Relaxed structures: BaMgBiH

In BaMgBiH, every Mg atom was replaced by Ca, Zn or Cd. Each began in the structure of BaMgBiH, and the atoms and the lattice relaxed within its symmetry.

BaMgBiH (P3m1), relaxed in LDA (GPAW):
{"group": "P3m1", "cell": {"a": 4.763, "c": 5.027}, "sites": [["Ba", "1a", 0, 0, 0.0048], ["Bi", "1c", "2/3", "1/3", 0.5463], ["H", "1b", "1/3", "2/3", 0.0614], ["Mg", "1b", "1/3", "2/3", 0.4425]]}

BaMgBiH (P3m1), relaxed in r2SCAN-L (VASP):
{"group": "P3m1", "cell": {"a": 4.809, "c": 5.318}, "sites": [["Ba", "1a", 0, 0, 0.998], ["Bi", "1c", "2/3", "1/3", 0.5471], ["H", "1b", "1/3", "2/3", 0.0777], ["Mg", "1b", "1/3", "2/3", 0.4323]]}

BaMgBiH (P3m1), relaxed in LAK (VASP):
{"group": "P3m1", "cell": {"a": 4.879, "c": 5.474}, "sites": [["Ba", "1a", 0, 0, 0.9994], ["Bi", "1c", "2/3", "1/3", 0.5492], ["H", "1b", "1/3", "2/3", 0.0806], ["Mg", "1b", "1/3", "2/3", 0.4258]]}

BaCaBiH (P-6m2), relaxed in HSE06 (our DFT code):
{"group": "P-6m2", "cell": {"a": 5.262, "c": 4.928}, "sites": [["Ba", "1e", "2/3", "1/3", 0], ["Bi", "1d", "1/3", "2/3", 0.5], ["Ca", "1b", 0, 0, 0.5], ["H", "1a", 0, 0, 0]]}

BaCaBiH (P-6m2), relaxed in PBEsol (VASP):
{"group": "P-6m2", "cell": {"a": 5.206, "c": 4.817}, "sites": [["Ba", "1e", "2/3", "1/3", 0], ["Bi", "1d", "1/3", "2/3", 0.5], ["Ca", "1b", 0, 0, 0.5], ["H", "1a", 0, 0, 0]]}

BaCaBiH (P-6m2), relaxed in r2SCAN (our DFT code):
{"group": "P-6m2", "cell": {"a": 5.261, "c": 4.934}, "sites": [["Ba", "1e", "2/3", "1/3", 0], ["Bi", "1d", "1/3", "2/3", 0.5], ["Ca", "1b", 0, 0, 0.5], ["H", "1a", 0, 0, 0]]}

BaCaBiH (P-6m2), relaxed in LDA (GPAW):
{"group": "P-6m2", "cell": {"a": 5.15, "c": 4.758}, "sites": [["Ba", "1e", "2/3", "1/3", 0], ["Bi", "1d", "1/3", "2/3", 0.5], ["Ca", "1b", 0, 0, 0.5], ["H", "1a", 0, 0, 0]]}

BaCaBiH (P-6m2), relaxed in r2SCAN-L (VASP):
{"group": "P-6m2", "cell": {"a": 5.25, "c": 4.899}, "sites": [["Ba", "1e", "2/3", "1/3", 0], ["Bi", "1d", "1/3", "2/3", 0.5], ["Ca", "1b", 0, 0, 0.5], ["H", "1a", 0, 0, 0]]}

BaCaBiH (P-6m2), relaxed in LAK (VASP):
{"group": "P-6m2", "cell": {"a": 5.337, "c": 4.973}, "sites": [["Ba", "1e", "2/3", "1/3", 0], ["Bi", "1d", "1/3", "2/3", 0.5], ["Ca", "1b", 0, 0, 0.5], ["H", "1a", 0, 0, 0]]}

BaZnBiH (P3m1), relaxed in LDA (GPAW):
{"group": "P3m1", "cell": {"a": 4.555, "c": 5.083}, "sites": [["Ba", "1a", 0, 0, 0.0097], ["Bi", "1c", "2/3", "1/3", 0.5469], ["H", "1b", "1/3", "2/3", 0.084], ["Zn", "1b", "1/3", "2/3", 0.4144]]}

BaZnBiH (P3m1), relaxed in r2SCAN-L (VASP):
{"group": "P3m1", "cell": {"a": 4.654, "c": 5.264}, "sites": [["Ba", "1a", 0, 0, 0.0077], ["Bi", "1c", "2/3", "1/3", 0.547], ["H", "1b", "1/3", "2/3", 0.089], ["Zn", "1b", "1/3", "2/3", 0.4113]]}

BaZnBiH (P3m1), relaxed in LAK (VASP):
{"group": "P3m1", "cell": {"a": 4.735, "c": 5.441}, "sites": [["Ba", "1a", 0, 0, 0.0079], ["Bi", "1c", "2/3", "1/3", 0.546], ["H", "1b", "1/3", "2/3", 0.0916], ["Zn", "1b", "1/3", "2/3", 0.4094]]}

BaCdBiH (P3m1), relaxed in PBEsol (VASP):
{"group": "P3m1", "cell": {"a": 4.811, "c": 5.176}, "sites": [["Ba", "1a", 0, 0, 0.0053], ["Bi", "1c", "2/3", "1/3", 0.5715], ["Cd", "1b", "1/3", "2/3", 0.4224], ["H", "1b", "1/3", "2/3", 0.0558]]}

BaCdBiH (P3m1), relaxed in r2SCAN (our DFT code):
{"group": "P3m1", "cell": {"a": 4.855, "c": 5.352}, "sites": [["Ba", "1a", 0, 0, 0.0016], ["Bi", "1c", "2/3", "1/3", 0.5655], ["Cd", "1b", "1/3", "2/3", 0.4219], ["H", "1b", "1/3", "2/3", 0.066]]}

BaCdBiH (P3m1), relaxed in LDA (GPAW):
{"group": "P3m1", "cell": {"a": 4.753, "c": 5.114}, "sites": [["Ba", "1a", 0, 0, 0.0063], ["Bi", "1c", "2/3", "1/3", 0.5695], ["Cd", "1b", "1/3", "2/3", 0.4226], ["H", "1b", "1/3", "2/3", 0.0566]]}

BaCdBiH (P3m1), relaxed in r2SCAN-L (VASP):
{"group": "P3m1", "cell": {"a": 4.865, "c": 5.341}, "sites": [["Ba", "1a", 0, 0, 0.0017], ["Bi", "1c", "2/3", "1/3", 0.5689], ["Cd", "1b", "1/3", "2/3", 0.4214], ["H", "1b", "1/3", "2/3", 0.0631]]}

BaCdBiH (P3m1), relaxed in LAK (VASP):
{"group": "P3m1", "cell": {"a": 4.952, "c": 5.542}, "sites": [["Ba", "1a", 0, 0, 0.0009], ["Bi", "1c", "2/3", "1/3", 0.5695], ["Cd", "1b", "1/3", "2/3", 0.4185], ["H", "1b", "1/3", "2/3", 0.0661]]}

BaCdBiH (P3m1), held on the lattice of BaMgBiH, relaxed in HSE06 (our DFT code):
{"group": "P3m1", "cell": {"a": 4.823, "c": 5.302}, "sites": [["Ba", "1a", 0, 0, 0.0012], ["Bi", "1c", "2/3", "1/3", 0.5673], ["Cd", "1b", "1/3", "2/3", 0.4231], ["H", "1b", "1/3", "2/3", 0.0634]]}

BaCdBiH (P3m1), held on the lattice of BaMgBiH, relaxed in PBEsol (VASP):
{"group": "P3m1", "cell": {"a": 4.807, "c": 5.098}, "sites": [["Ba", "1a", 0, 0, 0.0066], ["Bi", "1c", "2/3", "1/3", 0.5726], ["Cd", "1b", "1/3", "2/3", 0.4238], ["H", "1b", "1/3", "2/3", 0.052]]}

BaCdBiH (P3m1), held on the lattice of BaMgBiH, relaxed in r2SCAN (our DFT code):
{"group": "P3m1", "cell": {"a": 4.828, "c": 5.338}, "sites": [["Ba", "1a", 0, 0, 0.002], ["Bi", "1c", "2/3", "1/3", 0.5662], ["Cd", "1b", "1/3", "2/3", 0.4217], ["H", "1b", "1/3", "2/3", 0.0651]]}

BaCdBiH (P3m1), held on the lattice of BaMgBiH, relaxed in LDA (GPAW):
{"group": "P3m1", "cell": {"a": 4.763, "c": 5.03}, "sites": [["Ba", "1a", 0, 0, 0.0075], ["Bi", "1c", "2/3", "1/3", 0.5701], ["Cd", "1b", "1/3", "2/3", 0.4246], ["H", "1b", "1/3", "2/3", 0.0527]]}

BaCdBiH (P3m1), held on the lattice of BaMgBiH, relaxed in LAK (VASP):
{"group": "P3m1", "cell": {"a": 4.879, "c": 5.474}, "sites": [["Ba", "1a", 0, 0, 0.0026], ["Bi", "1c", "2/3", "1/3", 0.5715], ["Cd", "1b", "1/3", "2/3", 0.4184], ["H", "1b", "1/3", "2/3", 0.0625]]}
